Relaxed structures: Pt2InAs

Films of Pt2InAs with (100) faces were cut to different thicknesses. Each has the bulk's composition, and bare surfaces. Indices refer to the conventional cell of the ordered crystal (Pmn21). The in-plane lattice was held at the bulk's, and all atoms relaxed.

The (100) surface of Pt2InAs (Pmn21), 3.7 Å film, relaxed in PBEsol (Quantum ESPRESSO):
8
Lattice="6.2725 0 0 0 6.0886 0 0 0 14.8553" pbc="T T F"
In 3.136 3.044 5.978
As 0 0 6.164
Pt 1.458 1.522 7.428
Pt 4.814 1.522 7.428
Pt 1.458 4.566 7.428
Pt 4.814 4.566 7.428
As 0 3.044 8.691
In 3.136 0 8.877

The (100) surface of Pt2InAs (Pmn21), 5.6 Å film, relaxed in PBEsol (Quantum ESPRESSO):
12
Lattice="6.2725 0 0 0 6.0886 0 0 0 16.7106" pbc="T T F"
As 0.426 5.659 6.45
Pt 4.819 1.166 6.624
In 3.439 3.472 6.573
Pt 1.322 1.837 6.784
In 2.911 0.456 8.355
As 5.844 2.575 8.355
Pt 1.475 4.303 8.355
Pt 4.97 4.928 8.355
Pt 1.322 1.837 9.927
Pt 4.819 1.166 10.087
In 3.439 3.472 10.138
As 0.426 5.659 10.261

The (100) surface of Pt2InAs (Pmn21), 7.4 Å film, relaxed in PBEsol (Quantum ESPRESSO):
16
Lattice="6.2725 0 0 0 6.0886 0 0 0 18.5659" pbc="T T F"
As 0.427 5.671 6.281
In 3.426 3.412 6.562
Pt 4.839 1.164 6.735
Pt 1.315 1.79 6.818
Pt 1.447 4.33 8.173
Pt 4.947 4.891 8.171
As 5.897 2.554 8.435
In 2.905 0.543 8.499
In 3.367 3.587 10.067
As 0.375 5.598 10.131
Pt 4.825 1.286 10.393
Pt 1.325 1.847 10.395
Pt 4.958 4.834 11.748
Pt 1.434 4.208 11.831
In 2.846 0.368 12.004
As 5.845 2.626 12.285
